Relaxed structures from a DFT study of Re on C's site in C (Fd-3m)

They can include metastable forms and reference structures, such as a clean host or a free molecule. Learned potentials proposed many of the starting structures, and made any amorphous part.

A periodic cell (C127Re, charge +2, atomic moments summing to 2.7 μB), relaxed in r2SCAN:
128
Lattice="7.1195 -7.1195 0 7.1195 0 7.1195 0 -7.1195 7.1195" pbc="T T T"
C 4.863 -3.974 1.334
C 3.139 -2.252 1.334
C 6.503 -5.603 1.514
C 1.506 -0.607 1.494
C 3.997 -4.891 2.227
C 2.231 -3.125 2.226
C 7.585 -8.503 2.27
C 5.739 -6.66 2.274
C 6.675 -7.565 3.127
C 4.864 -5.783 3.144
C 8.453 -5.786 3.125
C 3.112 -4.006 3.112
C 6.672 -3.976 3.142
C 1.334 -2.252 3.14
C 4.893 -2.224 3.111
C 3.139 -0.447 3.139
C 7.569 -10.234 4.002
C 5.787 -8.455 4.006
C 9.351 -8.458 4.012
C 4.006 -6.674 4.005
C 7.568 -6.675 4.01
C 2.231 -4.892 3.993
C 5.784 -4.891 4.014
C 4.008 -3.115 4.002
C 6.673 -9.343 4.893
C 4.894 -7.565 4.894
C 8.453 -7.565 4.897
C 3.139 -5.784 4.866
C 6.673 -5.784 4.897
C 10.232 -5.784 4.894
C 1.334 -3.978 4.865
C 4.893 -4.007 4.895
C 8.453 -4.006 4.893
C 6.672 -2.255 4.863
C 3.112 -2.225 4.893
C 4.863 -0.447 4.861
C 7.584 -11.967 5.735
C 2.272 -6.661 5.739
C 5.786 -10.23 5.781
C 9.351 -10.225 5.779
C 4.011 -8.455 5.782
C 7.568 -8.454 5.784
C 11.117 -8.459 5.778
C 5.79 -6.675 5.784
C 9.347 -6.674 5.784
C 4.017 -4.893 5.78
C 7.569 -4.896 5.784
C 5.784 -3.127 5.779
C 1.504 -5.624 6.512
C 6.503 -0.626 6.491
C 6.674 -11.11 6.672
C 4.894 -9.343 6.672
C 8.453 -9.34 6.672
C 3.127 -7.566 6.672
C 6.673 -7.564 6.673
C 10.229 -7.565 6.672
C 4.897 -5.785 6.672
C 8.452 -5.786 6.673
C 12.002 -5.786 6.673
C 3.139 -3.979 6.672
C 6.673 -4.01 6.672
C 10.232 -4.007 6.672
C 4.864 -2.256 6.671
C 8.454 -2.239 6.672
C 9.391 -11.972 7.549
C 12.861 -8.505 7.548
Re 7.53 -13.793 7.561
C 5.741 -11.964 7.577
C 4.006 -10.232 7.564
C 7.568 -10.228 7.562
C 11.125 -10.237 7.561
C 2.272 -8.497 7.576
C 5.79 -8.453 7.562
C 9.347 -8.454 7.562
C 4.014 -6.675 7.562
C 7.569 -6.675 7.562
C 11.122 -6.675 7.562
C 5.79 -4.896 7.562
C 9.347 -4.896 7.562
C 7.568 -3.122 7.562
C 8.454 -11.111 8.452
C 6.672 -9.34 8.453
C 10.232 -9.343 8.452
C 4.897 -7.565 8.452
C 8.452 -7.564 8.451
C 12.002 -7.563 8.451
C 3.127 -5.784 8.453
C 6.673 -5.786 8.451
C 10.229 -5.784 8.453
C 4.894 -4.006 8.452
C 8.453 -4.01 8.452
C 6.674 -2.24 8.453
C 11.131 -12.014 9.343
C 5.784 -10.223 9.346
C 9.348 -10.23 9.342
C 12.906 -10.24 9.343
C 4.017 -8.457 9.345
C 7.569 -8.453 9.341
C 11.124 -8.455 9.343
C 5.789 -6.674 9.341
C 9.347 -6.675 9.341
C 7.568 -4.896 9.341
C 9.393 -13.808 9.386
C 7.556 -11.968 9.388
C 10.232 -11.124 10.232
C 8.453 -9.343 10.231
C 12.013 -9.344 10.232
C 6.672 -7.565 10.227
C 10.232 -7.565 10.231
C 4.894 -5.785 10.231
C 8.453 -5.785 10.227
C 6.673 -4.006 10.231
C 11.125 -13.795 11.12
C 9.348 -12.014 11.126
C 12.906 -12.014 11.118
C 7.566 -10.235 11.122
C 11.126 -10.234 11.122
C 5.784 -8.458 11.11
C 9.348 -8.455 11.118
C 7.568 -6.675 11.115
C 12.012 -11.124 12.012
C 10.232 -9.345 12.012
C 8.453 -7.564 11.999
C 6.675 -5.785 11.998
C 12.859 -13.809 12.85
C 11.124 -12.014 12.901
C 9.348 -10.239 12.901
C 7.556 -8.501 12.856

A periodic cell (C279Re, charge +1, atomic moments summing to 1.9 μB), relaxed in r2SCAN:
280
Lattice="0 -7.1195 10.6792 -7.1195 -10.6792 0 10.6792 0 -7.1195" pbc="T T T"
Re 4.005 -10.236 -6.673
C 9.291 -1.39 -6.688
C 4.894 -7.545 -5.784
C 6.677 -5.779 -5.785
C 8.451 -4.009 -5.784
C 8.436 -0.446 -5.785
C 2.934 -9.164 -5.604
C 5.786 -6.667 -4.892
C 7.564 -4.894 -4.893
C 5.782 -3.115 -4.894
C 9.343 -3.122 -4.892
C 7.558 -1.338 -4.893
C 2.171 -10.221 -4.841
C 3.99 -8.4 -4.842
C 3.114 -11.124 -3.986
C 1.295 -9.339 -3.964
C 4.893 -9.343 -3.987
C 6.673 -7.563 -4.005
C 3.109 -7.524 -3.965
C 4.894 -5.776 -4
C 6.675 -4.003 -4.005
C 4.894 -2.225 -4.004
C 8.454 -2.225 -4.005
C 6.67 -0.445 -4.001
C 2.222 -12.016 -3.108
C 0.426 -10.233 -3.094
C 4.004 -10.232 -3.105
C 5.785 -8.451 -3.109
C 2.215 -8.444 -3.096
C 0.444 -6.671 -3.112
C 4.002 -6.653 -3.096
C 7.563 -6.674 -3.116
C 2.225 -4.891 -3.111
C 5.785 -4.891 -3.114
C 4.006 -3.114 -3.114
C 7.565 -3.115 -3.115
C 5.786 -1.337 -3.115
C 3.115 -12.907 -2.22
C -2.218 -11.124 -2.227
C 1.331 -11.124 -2.217
C 4.896 -11.124 -2.221
C -0.453 -9.342 -2.213
C 3.11 -9.34 -2.217
C 1.33 -7.558 -2.214
C 4.89 -7.559 -2.221
C -0.443 -5.783 -2.224
C 3.115 -5.773 -2.213
C 6.673 -5.783 -2.227
C 1.336 -4.008 -2.226
C 4.896 -4.002 -2.223
C 8.454 -4.005 -2.227
C 3.116 -2.224 -2.224
C 6.677 -2.225 -2.225
C 2.223 -13.795 -1.335
C 0.445 -12.015 -1.332
C 4.004 -12.01 -1.337
C -1.335 -10.234 -1.329
C 2.222 -10.233 -1.33
C 5.784 -10.232 -1.334
C 0.442 -8.452 -1.327
C 4.002 -8.452 -1.332
C 7.561 -8.454 -1.339
C -3.097 -8.445 -1.342
C -1.329 -6.671 -1.334
C 2.224 -6.67 -1.328
C 5.78 -6.674 -1.339
C 0.447 -4.896 -1.334
C 4.006 -4.891 -1.329
C 7.564 -4.895 -1.339
C 2.229 -3.12 -1.335
C 5.789 -3.116 -1.335
C 4.013 -1.338 -1.336
C 3.115 -14.682 -0.451
C 4.895 -12.894 -0.455
C 6.663 -7.565 -0.456
C 8.45 -5.786 -0.453
C 1.335 -12.905 -0.444
C -3.985 -11.124 -0.444
C -0.443 -11.124 -0.442
C 3.113 -11.122 -0.445
C -2.218 -9.341 -0.444
C 1.333 -9.342 -0.441
C 4.891 -9.344 -0.445
C -0.444 -7.562 -0.441
C 3.113 -7.563 -0.441
C -3.966 -7.525 -0.45
C -2.215 -5.775 -0.446
C 1.336 -5.784 -0.441
C 4.894 -5.785 -0.444
C -0.445 -4.009 -0.447
C 3.12 -4.008 -0.44
C 6.677 -4.007 -0.446
C 1.337 -2.243 -0.443
C 4.904 -2.229 -0.444
C 0.447 -13.795 0.445
C 4.005 -13.774 0.424
C -1.329 -12.016 0.447
C 2.223 -12.011 0.444
C 5.784 -12.009 0.441
C -3.103 -10.234 0.447
C 0.445 -10.233 0.447
C 4.002 -10.233 0.444
C -1.331 -8.452 0.448
C 2.224 -8.454 0.447
C 5.778 -8.456 0.441
C -4.842 -8.401 0.432
C -3.095 -6.654 0.444
C 0.447 -6.674 0.448
C 4.004 -6.675 0.446
C 7.546 -6.678 0.424
C -1.33 -4.893 0.446
C 2.228 -4.898 0.449
C 5.789 -4.9 0.444
C 9.342 -4.894 0.437
C 0.447 -3.125 0.446
C 4.027 -3.134 0.449
C 2.279 -1.387 0.46
C 1.336 -14.685 1.334
C -3.963 -12.944 1.341
C -0.442 -12.906 1.336
C 3.113 -12.897 1.33
C -2.215 -11.127 1.339
C 1.334 -11.122 1.335
C 4.891 -11.123 1.332
C -3.985 -9.343 1.336
C -0.442 -9.342 1.337
C 3.113 -9.344 1.335
C 6.664 -9.349 1.329
C -2.218 -7.559 1.336
C 1.336 -7.564 1.337
C 4.891 -7.566 1.334
C 8.415 -7.571 1.294
C -0.443 -5.785 1.337
C 3.116 -5.787 1.337
C 6.671 -5.789 1.33
C 10.234 -5.786 1.315
C 1.339 -4.012 1.34
C 4.906 -4.017 1.336
C -0.444 -2.244 1.336
C -5.604 -11.303 1.515
C 4.018 -15.521 2.171
C -1.33 -13.798 2.225
C 2.222 -13.787 2.221
C -3.096 -12.023 2.234
C 0.446 -12.011 2.224
C 4.002 -12.011 2.222
C -1.33 -10.233 2.227
C 2.224 -10.233 2.224
C 5.778 -10.237 2.222
C -3.108 -8.451 2.228
C 0.447 -8.453 2.226
C 4.003 -8.456 2.224
C 7.546 -8.465 2.215
C -1.332 -6.674 2.227
C 2.226 -6.677 2.226
C 5.782 -6.678 2.222
C 9.291 -6.69 2.17
C 0.447 -4.899 2.228
C 4.01 -4.902 2.227
C 7.56 -4.895 2.222
C 2.236 -3.134 2.235
C -6.66 -12.067 2.278
C -4.842 -10.247 2.277
C 1.317 -16.465 3.113
C -0.447 -14.683 3.114
C 3.114 -14.665 3.114
C -2.216 -12.908 3.119
C 1.331 -12.897 3.114
C 4.893 -12.898 3.111
C -0.443 -11.122 3.115
C 3.113 -11.122 3.113
C 6.663 -11.133 3.113
C 8.414 -9.385 3.109
C -2.218 -9.343 3.119
C 1.336 -9.343 3.114
C 4.891 -9.346 3.113
C -0.442 -7.564 3.116
C 3.115 -7.566 3.115
C 6.667 -7.57 3.111
C -2.225 -5.786 3.115
C 1.337 -5.788 3.117
C 4.896 -5.789 3.115
C -0.444 -4.012 3.119
C 3.121 -4.015 3.12
C -5.779 -12.944 3.155
C -3.965 -11.128 3.154
C -1.336 -15.575 4.003
C 2.172 -15.521 4.017
C -3.111 -13.797 4.006
C 0.427 -13.776 4.005
C 4.003 -13.783 4.004
C -4.886 -12.022 4.022
C -1.334 -12.011 4.007
C 2.223 -12.01 4.004
C 5.779 -12.015 4.004
C 7.544 -10.254 4.003
C -3.096 -10.234 4.023
C 0.447 -10.233 4.004
C 4.003 -10.234 4.004
C -1.332 -8.453 4.005
C 2.226 -8.455 4.004
C 5.781 -8.458 4.003
C 0.447 -6.676 4.005
C 4.006 -6.678 4.004
C 7.555 -6.676 4.003
C -1.335 -4.898 4.005
C 2.228 -4.902 4.008
C 0.447 -3.136 4.025
C -0.449 -16.462 4.894
C -2.223 -14.685 4.893
C 1.296 -14.644 4.899
C -3.999 -12.908 4.901
C -0.453 -12.896 4.894
C 3.111 -12.895 4.897
C -2.216 -11.124 4.903
C 1.335 -11.122 4.893
C 4.892 -11.123 4.895
C -4.003 -9.344 4.898
C -0.443 -9.345 4.893
C 3.115 -9.345 4.893
C 6.667 -9.349 4.894
C -2.226 -7.565 4.891
C 1.337 -7.566 4.893
C 4.895 -7.567 4.892
C -0.445 -5.788 4.893
C 3.118 -5.788 4.894
C 1.337 -4.017 4.904
C -3.11 -15.575 5.78
C 0.429 -15.565 5.793
C -4.891 -13.795 5.784
C -1.338 -13.792 5.785
C 2.216 -13.776 5.793
C -3.112 -12.015 5.788
C 0.443 -12.013 5.781
C 4.003 -12.009 5.787
C -1.331 -10.237 5.784
C 2.226 -10.234 5.782
C 0.447 -8.457 5.78
C 4.006 -8.456 5.782
C -1.336 -6.676 5.78
C 2.228 -6.678 5.781
C 5.787 -6.676 5.78
C 0.445 -4.9 5.786
C -2.215 -16.463 6.665
C -3.999 -14.682 6.667
C -0.451 -14.678 6.678
C -2.225 -12.904 6.675
C 1.331 -12.895 6.679
C -4.006 -11.123 6.673
C -0.444 -11.132 6.666
C 3.114 -11.121 6.676
C -2.229 -9.348 6.666
C 1.336 -9.348 6.668
C -0.447 -7.569 6.666
C 3.12 -7.566 6.668
C 1.338 -5.786 6.669
C -3.094 -17.354 7.545
C -4.885 -15.567 7.547
C 0.445 -10.253 7.546
C -1.343 -8.464 7.546
C -1.334 -15.571 7.565
C -3.113 -13.793 7.563
C -1.335 -12.018 7.562
C -3.118 -10.236 7.561
C 2.229 -8.457 7.558
C 0.446 -6.677 7.554
C -3.964 -16.46 8.416
C -5.78 -14.645 8.414
C -4.002 -12.897 8.448
C -2.228 -11.131 8.448
C -0.449 -9.384 8.414
C 1.336 -7.566 8.436
C -2.217 -14.678 8.452
C -4.841 -17.341 9.292
C -4.888 -13.777 9.335
C -3.115 -12.014 9.341
C -1.343 -10.251 9.335
C 0.432 -8.508 9.291
C -5.604 -16.284 10.055
C -0.626 -7.747 10.053

A periodic cell (C279Re, charge -1), relaxed in r2SCAN:
280
Lattice="0 -7.1195 10.6792 -7.1195 -10.6792 0 10.6792 0 -7.1195" pbc="T T T"
Re 4.005 -10.235 -6.673
C 9.292 -1.39 -6.699
C 4.891 -7.554 -5.787
C 6.676 -5.78 -5.784
C 8.452 -4.008 -5.783
C 8.445 -0.444 -5.787
C 2.938 -9.169 -5.609
C 5.782 -6.669 -4.895
C 7.564 -4.894 -4.894
C 5.782 -3.115 -4.894
C 9.346 -3.118 -4.894
C 7.561 -1.335 -4.896
C 2.171 -10.21 -4.841
C 3.979 -8.399 -4.843
C 3.116 -11.121 -3.995
C 1.293 -9.343 -3.963
C 4.891 -9.344 -3.998
C 6.671 -7.565 -4.007
C 3.112 -7.522 -3.964
C 4.893 -5.776 -4.001
C 6.675 -4.002 -4.004
C 4.894 -2.225 -4.003
C 8.457 -2.222 -4.007
C 6.671 -0.446 -4.002
C 2.225 -12.013 -3.111
C 0.423 -10.23 -3.091
C 4.003 -10.231 -3.113
C 5.781 -8.453 -3.114
C 2.214 -8.443 -3.096
C 0.444 -6.67 -3.112
C 7.562 -6.676 -3.118
C 3.998 -6.65 -3.094
C 2.224 -4.889 -3.11
C 5.785 -4.89 -3.115
C 4.004 -3.112 -3.112
C 7.567 -3.113 -3.117
C 5.786 -1.336 -3.114
C 3.114 -12.907 -2.222
C -2.219 -11.124 -2.227
C 1.33 -11.124 -2.218
C 4.895 -11.121 -2.226
C -0.457 -9.343 -2.211
C 3.11 -9.34 -2.221
C 1.33 -7.558 -2.214
C 4.889 -7.558 -2.223
C -0.442 -5.782 -2.223
C 3.115 -5.77 -2.211
C 6.672 -5.783 -2.228
C 1.337 -4.006 -2.225
C 4.896 -4.001 -2.222
C 8.455 -4.004 -2.227
C 3.115 -2.222 -2.221
C 6.678 -2.225 -2.225
C 2.225 -13.795 -1.336
C 0.445 -12.015 -1.332
C 4.005 -12.008 -1.341
C -1.338 -10.233 -1.327
C 2.222 -10.232 -1.332
C 5.783 -10.232 -1.336
C 0.441 -8.45 -1.327
C 4.001 -8.452 -1.334
C 7.56 -8.455 -1.34
C -3.098 -8.444 -1.342
C -1.329 -6.669 -1.334
C 2.223 -6.669 -1.327
C 5.778 -6.674 -1.341
C 0.448 -4.894 -1.333
C 4.006 -4.888 -1.327
C 7.565 -4.895 -1.339
C 2.226 -3.116 -1.331
C 5.79 -3.115 -1.334
C 4.011 -1.334 -1.332
C 4.894 -12.892 -0.459
C 6.661 -7.564 -0.459
C 8.451 -5.786 -0.453
C 3.115 -14.682 -0.45
C 1.335 -12.906 -0.444
C -3.993 -11.122 -0.441
C -0.444 -11.124 -0.442
C 3.112 -11.122 -0.447
C -2.223 -9.341 -0.442
C 1.333 -9.342 -0.442
C 4.89 -9.343 -0.447
C -0.444 -7.56 -0.44
C 3.113 -7.562 -0.442
C -3.965 -7.522 -0.445
C -2.212 -5.771 -0.444
C 1.336 -5.782 -0.44
C 4.895 -5.785 -0.444
C -0.442 -4.004 -0.445
C 3.121 -4.006 -0.439
C 6.678 -4.007 -0.446
C 1.335 -2.232 -0.44
C 4.903 -2.229 -0.443
C 0.448 -13.797 0.446
C 4.008 -13.772 0.421
C -1.331 -12.015 0.447
C 2.223 -12.012 0.444
C 5.784 -12.009 0.439
C -3.111 -10.233 0.448
C 0.444 -10.232 0.447
C 4.001 -10.234 0.442
C -1.333 -8.451 0.448
C 2.224 -8.453 0.447
C 5.778 -8.457 0.439
C -4.842 -8.401 0.421
C -3.093 -6.651 0.442
C 0.446 -6.672 0.449
C 4.004 -6.675 0.446
C 7.544 -6.682 0.42
C -1.328 -4.889 0.446
C 2.228 -4.895 0.45
C 5.792 -4.902 0.445
C 9.346 -4.897 0.44
C 0.449 -3.116 0.447
C 4.03 -3.136 0.452
C 2.28 -1.386 0.472
C 1.338 -14.688 1.335
C -3.962 -12.944 1.337
C -0.442 -12.906 1.335
C 3.113 -12.899 1.328
C -2.219 -11.126 1.339
C 1.334 -11.122 1.334
C 4.89 -11.124 1.331
C -3.995 -9.344 1.334
C -0.443 -9.341 1.337
C 3.114 -9.344 1.334
C 6.664 -9.349 1.329
C -2.219 -7.558 1.337
C 1.336 -7.563 1.337
C 4.893 -7.566 1.333
C 8.414 -7.567 1.292
C -0.442 -5.783 1.339
C 3.117 -5.787 1.337
C 6.674 -5.79 1.329
C 10.237 -5.789 1.324
C 1.34 -4.008 1.341
C 4.91 -4.019 1.335
C -0.441 -2.234 1.334
C -5.61 -11.296 1.509
C 4.029 -15.522 2.171
C -1.329 -13.799 2.226
C 2.225 -13.791 2.223
C -3.096 -12.022 2.235
C 0.445 -12.012 2.224
C 4.002 -12.013 2.221
C -1.332 -10.232 2.227
C 2.224 -10.233 2.223
C 5.777 -10.239 2.221
C -3.111 -8.453 2.225
C 0.447 -8.453 2.226
C 4.003 -8.456 2.224
C 7.547 -8.466 2.214
C -1.332 -6.673 2.227
C 2.226 -6.676 2.226
C 5.784 -6.679 2.223
C 9.293 -6.701 2.17
C 0.448 -4.897 2.229
C 4.011 -4.902 2.227
C 7.564 -4.899 2.224
C 2.237 -3.132 2.236
C -6.649 -12.066 2.278
C -4.842 -10.257 2.277
C 1.328 -16.468 3.115
C -0.446 -14.684 3.113
C 3.116 -14.675 3.115
C -2.216 -12.907 3.118
C 1.331 -12.898 3.113
C 4.891 -12.903 3.112
C -0.444 -11.122 3.114
C 3.113 -11.123 3.112
C 6.661 -11.136 3.113
C 8.413 -9.386 3.114
C -2.219 -9.342 3.119
C 1.336 -9.344 3.114
C 4.892 -9.347 3.112
C -0.442 -7.563 3.117
C 3.116 -7.566 3.115
C 6.671 -7.57 3.111
C -2.226 -5.785 3.116
C 1.338 -5.787 3.117
C 4.897 -5.789 3.114
C -0.444 -4.011 3.12
C 3.121 -4.015 3.12
C -5.784 -12.945 3.157
C -3.964 -11.123 3.155
C -1.334 -15.576 4.003
C 2.172 -15.521 4.027
C -3.11 -13.796 4.006
C 0.424 -13.774 4.005
C 4.001 -13.791 4.004
C -4.885 -12.022 4.021
C -1.335 -12.009 4.008
C 2.223 -12.011 4.003
C 5.777 -12.019 4.003
C 7.541 -10.258 4.001
C -3.094 -10.235 4.026
C 0.446 -10.234 4.004
C 4.003 -10.236 4.002
C -1.332 -8.453 4.005
C 2.227 -8.456 4.004
C 5.782 -8.458 4.002
C 0.448 -6.676 4.006
C 4.008 -6.678 4.004
C 7.563 -6.677 4.002
C -1.335 -4.898 4.005
C 2.229 -4.902 4.01
C 0.45 -3.138 4.028
C -0.444 -16.464 4.892
C -2.222 -14.685 4.892
C 1.294 -14.643 4.894
C -4 -12.907 4.9
C -0.454 -12.895 4.892
C 3.111 -12.898 4.896
C -2.215 -11.121 4.904
C 1.335 -11.123 4.892
C 4.892 -11.124 4.895
C -4.004 -9.342 4.896
C -0.442 -9.344 4.894
C 3.116 -9.346 4.892
C 6.668 -9.35 4.894
C -2.226 -7.565 4.892
C 1.338 -7.566 4.894
C 4.896 -7.568 4.893
C -0.445 -5.787 4.895
C 3.119 -5.789 4.895
C 1.336 -4.019 4.907
C -3.109 -15.575 5.779
C 0.429 -15.565 5.793
C -4.89 -13.795 5.784
C -1.339 -13.791 5.785
C 2.215 -13.776 5.793
C -3.111 -12.015 5.788
C 0.442 -12.015 5.78
C 4.003 -12.01 5.786
C -1.33 -10.238 5.785
C 2.226 -10.234 5.782
C 0.447 -8.456 5.782
C 4.006 -8.457 5.782
C -1.336 -6.677 5.781
C 2.229 -6.678 5.784
C 5.79 -6.675 5.778
C 0.447 -4.903 5.789
C -2.211 -16.464 6.662
C -3.999 -14.683 6.668
C -0.451 -14.679 6.677
C -2.225 -12.905 6.675
C 1.332 -12.895 6.678
C -4.006 -11.122 6.672
C -0.442 -11.134 6.665
C 3.115 -11.121 6.677
C -2.228 -9.347 6.666
C 1.337 -9.348 6.669
C -0.446 -7.568 6.669
C 3.121 -7.566 6.67
C 1.338 -5.788 6.674
C -3.091 -17.351 7.543
C -4.884 -15.567 7.548
C 0.444 -10.255 7.545
C -1.343 -8.465 7.546
C -1.334 -15.57 7.565
C -3.113 -13.793 7.563
C -1.335 -12.018 7.562
C -3.117 -10.236 7.56
C 2.227 -8.455 7.561
C 0.447 -6.678 7.562
C -3.962 -16.464 8.415
C -5.785 -14.644 8.412
C -4.004 -12.897 8.449
C -2.228 -11.13 8.449
C -0.444 -9.385 8.414
C 1.335 -7.564 8.446
C -2.217 -14.678 8.453
C -4.84 -17.33 9.293
C -4.888 -13.778 9.334
C -3.115 -12.014 9.34
C -1.342 -10.251 9.335
C 0.423 -8.508 9.292
C -5.61 -16.291 10.06
C -0.619 -7.741 10.059
